Relaxed structures: Ag2AlAsS4

In Ag2AlAsS4, one As atom in 4 was replaced by Ge, Sn or Pb. All runs used one cell of 32 atoms, in which the atoms and the lattice relaxed.

Ge substituting for As in Ag2AlAsS4 (P1), 1 in 4, spin-polarized, relaxed in PBEsol:
32
Lattice="5.1004 -5.9747 -0.0101 -7.6412 -1.8984 -5.8037 7.8186 3.7916 -5.2527" pbc="T T T"
Al 2.668 -1.232 -10.951
S 1.452 -2.679 -9.607
S 6.526 -2.764 -9.424
As -0.285 -1.673 -8.373
Ag 2.436 -4.707 -8.33
As 4.8 -1.711 -8.227
Ag 2.484 1.177 -8.236
S -4.002 -0.465 -7.061
S -1.031 -3.664 -6.879
S 1.179 -0.527 -6.947
S 6.218 -0.491 -6.815
S 4.051 -3.739 -6.703
S 4.004 2.347 -6.627
Ag -2.481 -1.965 -5.829
Ag 2.551 -2.122 -5.589
Al -0.084 -5.155 -5.549
Ag 7.64 -1.974 -5.456
Al 0.008 0.779 -5.428
Al 5.05 0.836 -5.328
S -3.7 -3.772 -4.491
S 1.396 -4.016 -4.295
S 6.565 -3.939 -4.244
S -1.104 -0.728 -4.107
S 6.548 1.977 -4.091
S 3.891 -0.684 -3.993
Ge 2.348 -5.658 -2.801
Ag -0.125 -2.687 -2.824
Ag 4.968 -2.668 -2.739
As 2.184 0.299 -2.704
S 3.71 -4.392 -1.37
S 1.437 -1.681 -1.173
Ag -0.014 -0.011 -0.081

Ge substituting for As in Ag2AlAsS4 (P1), 1 in 4, spin-polarized, relaxed in r2SCAN:
32
Lattice="5.0792 -6.1434 -0.0143 -7.6866 -2.0222 -5.7047 7.9699 4.052 -5.3054" pbc="T T T"
S 1.477 -2.63 -9.582
S 6.654 -2.63 -9.446
As -0.217 -1.602 -8.35
Ag 2.392 -4.74 -8.256
As 4.967 -1.572 -8.233
Ag 2.477 1.346 -8.197
S -3.983 -0.471 -7.007
S 1.229 -0.499 -6.903
S -1.046 -3.817 -6.821
S 6.383 -0.369 -6.833
S 4.116 -3.837 -6.669
S 4.164 2.491 -6.651
Ag -2.519 -2.117 -5.735
Al -0.101 -5.296 -5.533
Ag 2.629 -2.212 -5.493
Ag 7.705 -2.048 -5.437
Al 0.004 0.809 -5.422
Al 5.189 0.97 -5.391
Ag 8.038 3.942 -5.309
Al 10.426 0.796 -5.222
S -3.788 -4.007 -4.381
S 1.389 -4.191 -4.249
S 6.554 -4.056 -4.232
S -1.117 -0.684 -4.09
S 3.989 -0.521 -4.068
S 6.659 2.113 -4.101
Ge 2.333 -5.805 -2.773
Ag -0.128 -2.707 -2.818
As 2.298 0.439 -2.785
Ag 4.882 -2.725 -2.679
S 3.687 -4.598 -1.312
S 1.517 -1.763 -1.172

Sn substituting for As in Ag2AlAsS4 (P1), 1 in 4, spin-polarized, relaxed in PBEsol:
32
Lattice="5.1064 -5.9921 -0.0147 -7.6499 -1.9084 -5.8392 7.8448 3.81 -5.3052" pbc="T T T"
Al 2.726 -1.218 -11
S 1.49 -2.681 -9.676
S 6.601 -2.7 -9.504
Ag 2.468 -4.718 -8.387
As -0.256 -1.681 -8.447
Ag 2.45 1.195 -8.384
As 4.854 -1.69 -8.285
S -4.022 -0.441 -7.133
S -1.092 -3.663 -6.996
S 1.205 -0.515 -7.04
S 4.112 -3.75 -6.784
S 6.272 -0.499 -6.839
S 3.91 2.229 -6.6
Ag -2.504 -1.95 -5.904
Ag -7.59 -1.955 -5.84
Al -0.108 -5.113 -5.656
Ag 2.621 -2.093 -5.724
Al 0.027 0.758 -5.493
Ag 7.665 -2.002 -5.442
Al 5.08 0.799 -5.343
S 1.346 -3.898 -4.455
S -3.674 -3.761 -4.488
S 6.532 -3.961 -4.25
S -1.041 -0.787 -4.201
S 6.56 1.982 -4.128
S 3.886 -0.696 -4.023
Sn 2.246 -5.69 -2.819
Ag -0.101 -2.715 -2.794
Ag 4.899 -2.705 -2.769
As 2.18 0.306 -2.735
S 3.776 -4.405 -1.271
S 1.469 -1.702 -1.161

Pb substituting for As in Ag2AlAsS4 (P1), 1 in 4, relaxed in PBEsol:
32
Lattice="5.01 -6.047 -0.0791 -7.5673 -2.0432 -5.7128 7.939 4.0035 -5.4089" pbc="T T T"
Al 2.798 -1.198 -10.954
Ag 0.723 1.83 -10.805
S 1.479 -2.611 -9.608
Ag 2.539 1.319 -8.519
Ag 2.473 -4.705 -8.403
As -0.174 -1.56 -8.351
As 5.042 -1.532 -8.376
S -1.33 -3.851 -7.202
S -3.881 -0.42 -7.102
S 1.365 -0.367 -7.094
S 4.145 -3.688 -6.866
S 6.409 -0.328 -6.916
S 3.858 2.28 -6.597
Ag -2.358 -2.028 -5.905
Al -0.121 -5.04 -5.816
Ag 2.745 -1.997 -5.727
Al 0.083 0.801 -5.546
Ag 7.672 -1.966 -5.442
Al 5.12 0.909 -5.425
S 1.271 -3.743 -4.658
S -3.63 -3.869 -4.444
S 6.459 -3.946 -4.312
S -0.923 -0.787 -4.288
S -1.086 -6.445 -4.176
S 6.606 2.109 -4.167
S 4.04 -0.591 -4.085
Pb 2.007 -5.803 -2.96
As 2.339 0.388 -2.86
Ag -0.076 -2.75 -2.823
Ag 4.944 -3.685 -2.414
S 1.455 -1.724 -1.178
S 3.504 -4.819 -0.918

Pb substituting for As in Ag2AlAsS4 (P1), 1 in 4, relaxed in r2SCAN:
32
Lattice="5.0534 -6.1725 -0.0797 -7.7393 -2.1752 -5.6462 8.1926 4.2394 -5.4347" pbc="T T T"
Al 2.907 -1.214 -10.895
Ag 0.884 1.92 -10.758
S 1.538 -2.586 -9.565
Ag 2.479 -4.794 -8.364
As 5.304 -1.454 -8.368
Ag 2.619 1.457 -8.405
As -0.093 -1.529 -8.331
S -1.45 -4.003 -7.169
S -3.967 -0.431 -7.089
S 1.38 -0.31 -7.055
S 6.64 -0.233 -6.915
S 4.163 -3.782 -6.796
S 4.126 2.447 -6.615
Ag -2.392 -2.124 -5.855
Al -0.185 -5.159 -5.832
Ag 2.745 -2.059 -5.656
Al 0.048 0.829 -5.526
Al 5.334 1.024 -5.465
Ag 7.894 -2.017 -5.342
S 1.189 -3.849 -4.677
S -3.783 -4.117 -4.327
S 6.542 -4.07 -4.326
S -1.002 -0.726 -4.265
S -1.13 -6.591 -4.195
S 4.148 -0.448 -4.185
S 6.818 2.211 -4.186
Pb 1.984 -5.866 -2.9
As 2.482 0.48 -2.913
Ag -0.121 -2.744 -2.815
Ag 4.963 -3.719 -2.41
S 1.495 -1.835 -1.124
S 3.551 -4.926 -0.879
